Relaxed structures: In5As3Sb2

One point defect at a time was put into In5As3Sb2: As vacancy (site 3 of 3); In vacancy (site 1 of 5); As-on-Sb antisite (site 1 of 2). The perfect cell has 30 atoms. Its lattice was held, and the atoms relaxed.

In5As3Sb2 (Cm), relaxed in PBEsol (VASP):
{"group": "Cm", "cell": {"a": 7.677, "b": 4.432, "c": 18.271, "beta": 98.05}, "sites": [["As", "2a", 0.0017, 0, 0.0042], ["As", "2a", 0.2, 0, 0.5995], ["As", "2a", 0.398, 0, 0.1948], ["In", "2a", 0.0499, 0, 0.1503], ["In", "2a", 0.1534, 0.5, 0.9593], ["In", "2a", 0.248, 0, 0.7448], ["In", "2a", 0.3517, 0.5, 0.5547], ["In", "2a", 0.4467, 0, 0.34], ["Sb", "2a", 0.1009, 0.5, 0.8034], ["Sb", "2a", 0.2997, 0.5, 0.3989]]}

A neutral As vacancy (site 3 of 3) in In5As3Sb2 (Cm), 30-atom cell, relaxed in PBEsol (VASP):
29
Lattice="-6.6483 -3.8384 0 -6.6483 3.8384 0 2.2161 -1.2795 -18.0906" pbc="T T T"
As -2.194 -1.292 -17.865
As -6.644 -1.241 -17.862
As -4.464 2.536 -17.862
In -2.163 -1.31 -15.172
In -6.651 -1.204 -15.167
In -4.499 2.523 -15.167
As -8.867 -2.554 -14.439
As -4.437 -2.559 -14.439
In -6.643 1.276 -13.08
In -8.866 -2.556 -11.789
In -4.436 -2.559 -11.789
Sb -0.005 -0.319 -11.038
Sb -8.591 0.163 -11.038
Sb -4.708 0.159 -11.035
In 0 -0.075 -8.159
In -8.799 0.038 -8.159
In -4.487 0.032 -8.156
As -11.035 -1.256 -7.296
As -6.646 -1.331 -7.296
As -2.253 -1.258 -7.274
In -11.061 -1.273 -4.633
In -6.644 -1.3 -4.633
In -2.232 -1.27 -4.605
Sb -4.438 -2.57 -3.492
Sb -8.858 -2.548 -3.492
Sb -6.64 1.274 -3.543
In -6.643 1.276 -0.654
In -4.442 -2.564 -0.616
In -8.866 -2.548 -0.616

A neutral In vacancy (site 1 of 5) in In5As3Sb2 (Cm), 30-atom cell, relaxed in PBEsol (VASP):
29
Lattice="-6.6483 -3.8384 0 -6.6483 3.8384 0 2.2161 -1.2795 -18.0906" pbc="T T T"
In -6.657 -1.315 -15.517
In -2.19 -1.254 -15.517
In -4.461 2.576 -15.519
As -4.416 -2.546 -14.693
As -6.652 1.259 -14.693
As -2.24 1.293 -14.663
In -4.423 -2.557 -12.047
In -6.645 1.271 -12.047
In -2.218 1.281 -12.006
Sb -8.861 0.013 -10.901
Sb -4.442 -0.01 -10.901
Sb 0.017 -0.01 -10.919
In -8.854 -0.018 -8.018
In -4.412 0 -8.018
In -0.003 0.002 -8.028
As -6.652 -1.293 -7.186
As -2.206 -1.27 -7.186
As -4.411 2.546 -7.188
In -7.174 -1.587 -4.498
In -2.212 -0.67 -4.498
In -3.914 2.26 -4.498
Sb -4.431 -2.556 -3.866
Sb -6.65 1.277 -3.866
Sb -2.225 1.285 -1.241
In -4.439 -2.553 -1.056
In -6.657 1.283 -1.056
As -8.875 -0.049 -0.095
As -4.395 0.033 -0.095
As -0.053 0.031 -0.099

A neutral As-on-Sb antisite (site 1 of 2) in In5As3Sb2 (Cm), 30-atom cell, relaxed in PBEsol (VASP):
30
Lattice="-6.6483 -3.8384 0 -6.6483 3.8384 0 2.2161 -1.2795 -18.0906" pbc="T T T"
As -6.648 -1.297 -18.059
As -2.201 -1.271 -18.059
As 2.203 -1.272 -18.059
In -6.653 -1.295 -15.409
In -2.204 -1.268 -15.409
In -4.444 2.566 -15.409
As -4.425 -2.553 -14.588
As -6.65 1.27 -14.588
As -2.226 1.285 -14.57
In -4.428 -2.557 -11.955
In -6.648 1.275 -11.955
In -2.218 1.281 -11.931
Sb -8.864 0.008 -10.853
Sb -4.439 -0.005 -10.853
Sb 0.008 -0.005 -10.862
In -8.865 0.007 -8.016
In -4.438 -0.003 -8.016
In 0.006 -0.003 -8.023
As -6.662 -1.289 -7.193
As -2.215 -1.263 -7.193
As -4.419 2.551 -7.192
In -6.751 -1.339 -4.546
In -2.215 -1.161 -4.546
In -4.331 2.5 -4.544
Sb -4.432 -2.558 -3.574
Sb -6.649 1.279 -3.574
As -2.217 1.28 -3.558
In -2.215 1.279 -0.869
In -4.431 -2.559 -0.76
In -6.648 1.279 -0.76
